Relaxed structures: Sn3Ge6C

In Sn3Ge6C, every Sn atom was replaced by Si or Pb. Each began in the structure of Sn3Ge6C, and the atoms and the lattice relaxed within its symmetry.

Pb3Ge6C (R3m), held on the lattice of Sn3Ge6C, relaxed in PBEsol (VASP):
{"group": "R3m", "cell": {"a": 4.033, "c": 50.979}, "sites": [["C", "3a", 0, 0, 0.008], ["Ge", "3a", 0, 0, 0.1492], ["Ge", "3a", 0, 0, 0.1966], ["Ge", "3a", 0, 0, 0.3466], ["Ge", "3a", 0, 0, 0.3937], ["Ge", "3a", 0, 0, 0.5443], ["Ge", "3a", 0, 0, 0.8015], ["Pb", "3a", 0, 0, 0.5965], ["Pb", "3a", 0, 0, 0.7495], ["Pb", "3a", 0, 0, 0.9641]]}
